TiVC2 (Imma)

TiVC2 was built from HfVC2 (R-3m; itself made from HfC by substitution) by replacing Hf by Ti, then rearranging the V and Ti atoms into a pattern of space group Imma.

Method
We optimised the atoms and lattice with plane-wave PBE in GPAW, keeping the symmetry. For comparison we relaxed it with the machine-learned potential SevenNet-l3i5.

Computing times, on virtual CPUs of a shared server
Method | k-points | One run
PBE (GPAW) | 6×6×6 | 4.1 min on 8 CPUs
r2SCAN (VASP) | 6×6×6 | not given
SevenNet-l3i5 | n/a | 1.5 s on 1 CPU
One run is the wall time to compute the 16-atom cell from scratch, at fixed geometry with those k-points, plus any analysis of its bands, orbitals and charges, which differs between methods.

The density of states is a broadened average over interpolated bands, and can be 20% or more from the value at the Fermi level itself. The formation energy's elemental references include diamond-cubic C. The k-mesh alone can make changes of about 3% in the density of states, so its trend here is hardly resolved.

Properties
Formation energy (eV/atom): PBE gives −0.673, SevenNet-l3i5 gives −0.673
Volume per atom (Å³): PBE gives 9.58, SevenNet-l3i5 gives 9.58
Bulk modulus (GPa): SevenNet-l3i5 gives 253
Density of states within 0.4 eV of E_F (states/eV per atom): PBE gives 0.42

It has no band gap in PBE, and the states at the Fermi level are mainly V d.

Stability
At 0 K, SevenNet-l3i5 finds no imaginary vibration at the zone centre. In PBE another ordering, of space group Fd-3m, lies 12 meV/atom lower.

Structure
The crystal is orthorhombic (Imma). Its primitive cell in POSCAR format:
TiVC2
1.0
-6.0087 -0.0055 0.0072
3.0045 -5.1983 -0.004
3.0117 -1.7306 4.9031
C V Ti
8 4 4
Direct
0.7588 0.7471 0.2646
0.7587 0.2471 0.2644
0.2499 0.7442 0.2616
0.2499 0.2442 0.2616
0.7558 0.7501 0.7557
0.7558 0.2501 0.7557
0.2471 0.7471 0.7529
0.247 0.2471 0.7527
0.0029 0.9971 0.5087
0.0029 0.4971 0.5087
0.5029 0.9971 0.5087
0.0029 0.4971 0.0087
0.5029 0.4971 0.5087
0.0029 0.9971 0.0087
0.5029 0.9971 0.0087
0.5029 0.4971 0.0087